CsNaAu2 (P4/mmm)

CsNaAu2 was derived from CsRbAu2 (P4/mmm; itself made from CsAu by substitution) by replacing Rb by Na.

How was it computed?
We optimised the atoms and lattice with plane-wave PBE in VASP, keeping the symmetry. For comparison we relaxed it with the machine-learned potential PET-OMat-S.

Computing times, on virtual CPUs of a shared server
Method | k-points | One run
PBE (VASP) | 8×8×4 | 60 s on 1 CPU
PET-OMat-S | n/a | under 1 s on 1 CPU
One run is the wall time to compute the 4-atom cell from scratch, at fixed geometry with those k-points, plus any analysis of its bands, orbitals and charges, which differs between methods.

The density of states is a broadened average over interpolated bands, and can be 20% or more from the value at the Fermi level itself.

Where are the atoms?
Tetragonal, P4/mmm (No. 123), with a = 3.926 Å, c = 8.013 Å
Na 1a (0, 0, 0)
Cs 1b (0, 0, 1/2)
Au 2h (1/2, 1/2, 0.184)

What does the calculation predict?
Formation energy (eV/atom): PBE gives −0.251, PET-OMat-S gives −0.265
Volume per atom (Å³): PBE gives 30.87, PET-OMat-S gives 31.11
Bulk modulus (GPa): PBE gives 17, PET-OMat-S gives 16
Density of states at E_F (states/eV per atom): PBE gives 0.08
Shear modulus (GPa): PBE gives 9, PET-OMat-S gives 9
Highest phonon at Γ (cm⁻¹): PBE gives 144, PET-OMat-S gives 142

It has no band gap in PBE, and the states at the Fermi level are mainly Au s and Au p.

What is known of its stability?
At 0 K, PBE finds no imaginary vibration at the zone centre, though PET-OMat-S finds a vibration that is very soft or unstable.